Ti3Fe2Pd (P4/mmm)

The starting structure is a calculated one from the Alexandria database (agm003435911).

r2SCAN: meta-GGA DFT (our DFT code), gave the structure
HSE06: hybrid DFT (our DFT code), at the r2SCAN geometry
PBEsol: plane-wave DFT (our DFT code), relaxed for itself
MACE-MPA-0: machine-learned potential, relaxed for itself

Computing times, on virtual CPUs of a shared AMD EPYC server
Method | k-points | One run
r2SCAN (our DFT code) | 13×13×4 | 43 s on 1 CPU
r2SCAN (VASP) | 13×13×4 | not given
PBEsol (our DFT code) | 13×13×4 | 27 s on 1 CPU
TM (VASP) | 13×13×4 | not given
r2SCAN+rVV10 (our DFT code) | 13×13×4 | 60 s on 1 CPU
HSE06 (our DFT code) | 12×12×4 | 42 s on 6 CPUs
MACE-MPA-0 | n/a | under 1 s on 1 CPU
PBEsol+DMFT (w2dynamics) | 12×12×4 | not given
One run is the wall time to compute the 6-atom cell from scratch, at fixed geometry with those k-points, plus any analysis of its bands, orbitals and charges, which differs between methods. DMFT's k-points and times are for primitive cells, which can have fewer atoms, and one run covers its bands and all the iterations of its loop.

The properties listed below are for a state with no moment on Fe. HSE06 tends to make a metal's bands too wide and its moments too large, so a GGA is often nearer to measurement. The density of states is a broadened average over interpolated bands, and can be 20% or more from the value at the Fermi level itself.

The crystal is tetragonal (P4/mmm). Its primitive cell in POSCAR format:
Ti3Fe2Pd
1.0
2.893 0 0
0 2.893 0
0 0 9.7827
Ti Fe Pd
3 2 1
Direct
0 0 0
0 0 0.3058
0 0 0.6942
0.5 0.5 0.1536
0.5 0.5 0.8464
0.5 0.5 0.5

Formation energy (eV/atom): r2SCAN gives −0.318, PBEsol gives −0.492, MACE-MPA-0 gives −0.449
Volume per atom (Å³): r2SCAN gives 13.65, PBEsol gives 13.35, MACE-MPA-0 gives 13.86
Bulk modulus (GPa): PBEsol gives 193, MACE-MPA-0 gives 146
Density of states at E_F (states/eV per atom): r2SCAN gives 0.53, HSE06 gives 0.28, PBEsol gives 0.66
Shear modulus (GPa): PBEsol gives 74, MACE-MPA-0 gives 48
Debye temperature from elasticity (K): PBEsol gives 443, MACE-MPA-0 gives 360
Highest phonon at Γ (cm⁻¹): PBEsol gives 333, MACE-MPA-0 gives 299

It has no band gap in r2SCAN. It has none in HSE06 either. The force field EAM disagrees on the volume per atom, giving 14.93 Å³. Dynamical mean-field theory (PBEsol+DMFT in w2dynamics; U = 6.6 eV and J = 0.82 eV on Fe d; U = 5.1 eV and J = 0.7 eV on Pd d; U = 3.7 eV and J = 0.57 eV on Ti d) describes the paramagnet at 600 K. Such results depend on U and J. The paramagnet is a Fermi liquid. It has a mass enhancement of 1.2 and no large unscreened d moment.

At 0 K, PBEsol finds no imaginary vibration at the zone centre.